Trigonal Hf2RuNiSi2 from first principles

The starting structure is that of CoSi2 (Fm-3m), with Co replaced by equal parts of Ru and Ni and half of the Si replaced by Hf in one ordered arrangement.

We optimised the atoms and lattice with plane-wave LDA in VASP, keeping the symmetry. We then ran r2SCAN (VASP) on the result. For comparison we relaxed it with the machine-learned potential PET-OMat-S.

Computing times, on virtual CPUs of a shared server
Method | k-points | One run
LDA (VASP) | 11×11×11 | 5.2 min on 1 CPU
r2SCAN (VASP) | 11×11×11 | 6.2 min on 4 CPUs
PET-OMat-S | n/a | under 1 s on 1 CPU
One run is the wall time to compute the 6-atom cell from scratch, at fixed geometry with those k-points, plus any analysis of its bands, orbitals and charges, which differs between methods.

A machine-learned potential finds that this structure, once disturbed, distorts and gains at least 140 meV per atom. The density of states is a broadened average over interpolated bands, and can be 20% or more from the value at the Fermi level itself. The orbitals' densities at the program's own Fermi level add up to more than the LDA density of states. Two such values in three are over 10% too low, and some by half. The properties listed below are for a state with no moment on Ni. The k-mesh alone can make changes of about 3% in the density of states, so its trend here is hardly resolved.

The crystal is trigonal (R-3m). Its primitive cell in extended XYZ format, in Å:
6
Lattice="-1.9627 3.3995 0 1.9627 3.3995 0 -1.9627 -1.1332 -7.4621" pbc="T T T"
Si 0 2.266 -4.56
Si -1.963 3.4 -2.902
Ni -1.963 1.133 -3.731
Ru 0 0 0
Hf -1.963 1.133 -6.287
Hf 0 4.533 -1.175

Property | Method and value
Formation energy (eV/atom) | LDA gives −0.410, PET-OMat-S gives −0.350
Volume per atom (Å³) | LDA gives 16.60, PET-OMat-S gives 17.42
Bulk modulus (GPa) | PET-OMat-S gives 135
Density of states at E_F (states/eV per atom) | LDA gives 0.29, r2SCAN gives 0.22

It has no band gap in LDA.

At 0 K, PET-OMat-S finds it unstable, with imaginary vibration in a supercell of 24 atoms (down to 41i cm⁻¹).